Trigonal Be2Zn3Se4Te from first principles

This crystal was derived from Mg2Zn3Se4Te (R3m; itself made from ZnSe by substitution) by replacing Mg by Be.

How was it computed?
The geometry is from r2SCAN (our DFT code, 500 eV cutoff) under symmetry constraints. Single-point runs followed with the hybrid HSE06 (our DFT code).

Computing times, on virtual CPUs of a shared AMD EPYC server
Method | k-points | One run
r2SCAN (our DFT code) | 7×7×7 | 3 min on 1 CPU
r2SCAN+rVV10 (VASP) | 7×7×7 | not given
HLE17 (VASP) | 7×7×7 | not given
HSE06 (our DFT code) | 4×4×4 | 94 s on 2 CPUs
M06-SX (VASP) | 4×4×4 | not given
One run is the wall time to compute the 10-atom cell from scratch, at fixed geometry with those k-points, plus any analysis of its bands, orbitals and charges, which differs between methods.

Spin-orbit coupling is left out of the properties listed below, though the crystal holds Te. For the thermal conductivity, force constants were fitted to randomly displaced supercells, with k-meshes of their own, for the phonons' Boltzmann equation with three-phonon, four-phonon and isotope scattering. The crystal is perfect, ordered and at its 0 K volume, and conduction and scattering by electrons are left out. With r2SCAN or PBEsol, half of about 90 measured crystals came within a fifth and nine in ten within a factor of 2, not counting the softest and most anharmonic, for which no value is given. A random alloy can conduct several times less than an ordered one, and tens of times less if its masses differ widely. A learned potential lacks long-range dipole forces, and is typically 10 to 25% from DFT.

Where are the atoms?
data_Be2Zn3Se4Te
_symmetry_space_group_name_H-M 'R3m'
_symmetry_Int_Tables_number 160
_cell_length_a 3.938
_cell_length_b 3.938
_cell_length_c 48.307
_cell_angle_alpha 90
_cell_angle_beta 90
_cell_angle_gamma 120
loop_
_atom_site_label
_atom_site_fract_x
_atom_site_fract_y
_atom_site_fract_z
Be1 0 0 0.1989
Be2 0 0 0.6005
Zn1 0 0 0.9981
Zn2 0 0 0.4
Zn3 0 0 0.8018
Se1 0 0 0.3494
Se2 0 0 0.7512
Se3 0 0 0.1529
Se4 0 0 0.9473
Te1 0 0 0.5498

What does the calculation predict?
Method | Band gap (eV) | Formation energy (eV/atom) | Volume per atom (Å³) | Mean lattice thermal conductivity at 300 K (W/(m K))
r2SCAN | 2.07 | −0.761 | 21.63 | 15.4
HSE06 | 2.53 | n/a | n/a | n/a

In r2SCAN the gap is direct; the valence edge is mainly Te p and Se p; the conduction edge is mainly Zn s and Se s.

What is known of its stability?
At 0 K, r2SCAN finds no imaginary vibration at the zone centre.